Relaxed structures: NbW2Mo3Co7

One point defect at a time was put into NbW2Mo3Co7: Co vacancy (next to 5 Co, 4 Mo and 3 W); Co-on-Nb antisite. The perfect cell has 52 atoms. Its lattice was held, and the atoms relaxed.

A neutral Co vacancy (next to 5 Co, 4 Mo and 3 W) in NbW2Mo3Co7 (R3m), 52-atom cell, spin-polarized, relaxed in r2SCAN:
51
Lattice="9.5276 0 0 4.7638 -8.2511 0 -4.7638 2.7504 -8.5876" pbc="T T T"
Co 4.762 -5.499 -8.584
Co 2.383 -1.377 -8.584
W -0.001 -2.745 -8.291
W 4.778 -2.742 -8.303
W -2.377 1.372 -8.291
W 2.382 1.375 -8.289
Co 7.148 -2.769 -6.656
Co -1.191 -0.688 -6.689
Co 5.939 -0.676 -6.656
Co 1.206 -4.804 -6.647
Co 3.564 -4.806 -6.642
Co 5.974 -4.808 -6.637
Co 8.329 -4.804 -6.642
Co 2.383 -2.762 -6.642
Co 1.179 -0.677 -6.645
Co 3.587 -0.674 -6.637
Co 0.003 1.359 -6.645
Co 4.768 1.364 -6.642
Nb 4.761 -2.752 -5.562
Nb -0.002 -2.745 -5.549
Nb -2.378 1.371 -5.549
Nb 2.389 1.379 -5.538
Mo 2.383 -4.125 -4.261
Mo 7.151 -1.372 -4.269
Mo -0.001 0 -4.267
Mo 4.773 -5.501 -4.231
Mo 9.538 -5.495 -4.228
Mo 7.135 -4.113 -4.248
Mo 2.386 -1.367 -4.231
Mo 4.769 -0.015 -4.248
W 7.154 -6.871 -3.01
W 11.88 -6.821 -3.017
W 4.761 -2.752 -3.022
W 9.561 -2.803 -3.017
Co 3.505 -4.831 -1.956
Co 2.333 -2.8 -1.956
Co 8.333 -0.69 -1.98
Co 4.761 -6.86 -1.942
Co 9.579 -6.809 -1.941
Co 5.953 -4.813 -1.942
Co 8.42 -4.802 -1.941
Co 7.148 -2.747 -1.95
Co 1.203 -0.698 -1.942
Co 3.571 -0.689 -1.942
Co 5.959 -0.688 -1.95
Mo 7.155 -6.871 -0.362
Mo 11.908 -6.901 -0.363
Mo 4.752 -2.757 -0.374
Mo 9.505 -2.74 -0.363
Co 4.767 -8.249 -0.001
Co 11.838 -4.167 -0.044

A neutral Co vacancy (next to 5 Co, 4 Mo and 3 W) in NbW2Mo3Co7 (R3m), 52-atom cell, spin-polarized, relaxed in PBEsol:
51
Lattice="9.4181 0 0 4.709 -8.1563 0 -4.709 2.7188 -8.4477" pbc="T T T"
Co 4.71 -5.425 -8.433
Co 9.414 -5.44 -8.435
Co 2.366 -1.365 -8.433
W -0.006 -2.709 -8.16
W 4.694 -2.727 -8.178
W -2.35 1.349 -8.16
W 2.355 1.36 -8.147
Co -1.205 -0.696 -6.649
Co 1.18 -4.757 -6.535
Co 3.532 -4.757 -6.514
Co 5.888 -4.77 -6.52
Co 8.246 -4.754 -6.508
Co 2.355 -2.718 -6.514
Co 7.057 -2.723 -6.522
Co 1.168 -0.684 -6.519
Co 3.522 -0.673 -6.52
Co 5.879 -0.683 -6.522
Co -0.009 1.353 -6.519
Co 4.715 1.362 -6.508
Nb -0.003 -2.711 -5.485
Nb 4.699 -2.724 -5.493
Nb -2.35 1.353 -5.485
Nb 2.36 1.362 -5.478
Mo 4.718 -5.442 -4.218
Mo 9.441 -5.424 -4.21
Mo 2.327 -4.094 -4.163
Mo 7.067 -4.069 -4.187
Mo 7.071 -1.355 -4.218
Mo 2.355 -1.349 -4.218
Mo -0.017 -0.01 -4.214
Mo 4.719 -0.002 -4.187
W 7.078 -6.789 -2.926
W 11.764 -6.751 -2.913
W 4.705 -2.721 -2.931
W 9.453 -2.749 -2.913
Co 8.248 -0.676 -1.951
Co 4.715 -6.795 -1.934
Co 9.464 -6.758 -1.915
Co 3.522 -4.76 -1.939
Co 5.903 -4.755 -1.935
Co 8.298 -4.737 -1.915
Co 2.348 -2.726 -1.939
Co 7.076 -2.714 -1.93
Co 1.182 -0.676 -1.934
Co 3.542 -0.667 -1.935
Co 5.896 -0.671 -1.93
Mo 7.041 -6.81 -0.322
Mo 11.788 -6.83 -0.311
Mo 4.741 -2.701 -0.333
Mo 9.397 -2.689 -0.311
Co 11.635 -4.158 -0.088

A neutral Co-on-Nb antisite in NbW2Mo3Co7 (R3m), 52-atom cell, spin-polarized, relaxed in r2SCAN:
{"group": "R3m", "cell": {"a": 9.528, "c": 25.763}, "sites": [["Co", "3a", 0, 0, 0.4522], ["Co", "3a", 0, 0, 0.9995], ["Co", "9b", 0.0824, 0.1648, 0.2583], ["Co", "9b", 0.084, 0.168, 0.0749], ["Co", "9b", 0.1651, 0.0826, 0.7418], ["Co", "9b", 0.1667, 0.3334, 0.3338], ["Co", "9b", 0.1681, 0.084, 0.9238], ["Co", "18c", 0.0004, 0.2495, 0.591], ["Co", "18c", 0.0897, 0.4221, 0.0763], ["Mo", "3a", 0, 0, 0.1678], ["Mo", "3a", 0, 0, 0.6521], ["Mo", "3a", 0, 0, 0.8344], ["Mo", "9b", 0.0037, 0.5019, 0.168], ["Mo", "9b", 0.1676, 0.3351, 0.986], ["Mo", "9b", 0.1689, 0.3378, 0.1676], ["Nb", "9b", 0, 0.5, 0.4507], ["W", "3a", 0, 0, 0.3486], ["W", "3a", 0, 0, 0.5465], ["W", "9b", 0, 0.5, 0.3445], ["W", "9b", 0.1669, 0.3338, 0.8823]]}

A neutral Co-on-Nb antisite in NbW2Mo3Co7 (R3m), 52-atom cell, spin-polarized, relaxed in PBEsol:
{"group": "R3m", "cell": {"a": 9.418, "c": 25.343}, "sites": [["Co", "3a", 0, 0, 0.0464], ["Co", "3a", 0, 0, 0.5003], ["Co", "9b", 0.0835, 0.1669, 0.7578], ["Co", "9b", 0.0835, 0.167, 0.5768], ["Co", "9b", 0.1658, 0.0829, 0.2429], ["Co", "9b", 0.1672, 0.0836, 0.4248], ["Co", "9b", 0.1674, 0.3349, 0.833], ["Co", "18c", 0.0004, 0.2496, 0.91], ["Co", "18c", 0.0007, 0.2458, 0.0894], ["Mo", "3a", 0, 0, 0.3337], ["Mo", "3a", 0, 0, 0.6659], ["Mo", "3a", 0, 0, 0.8468], ["Mo", "9b", 0.0008, 0.5004, 0.6656], ["Mo", "9b", 0.0024, 0.5012, 0.8468], ["Mo", "9b", 0.1681, 0.3362, 0.6676], ["Nb", "9b", 0.1668, 0.3335, 0.3838], ["W", "3a", 0, 0, 0.148], ["W", "3a", 0, 0, 0.951], ["W", "9b", 0.1668, 0.3336, 0.2825], ["W", "9b", 0.1669, 0.3338, 0.489]]}
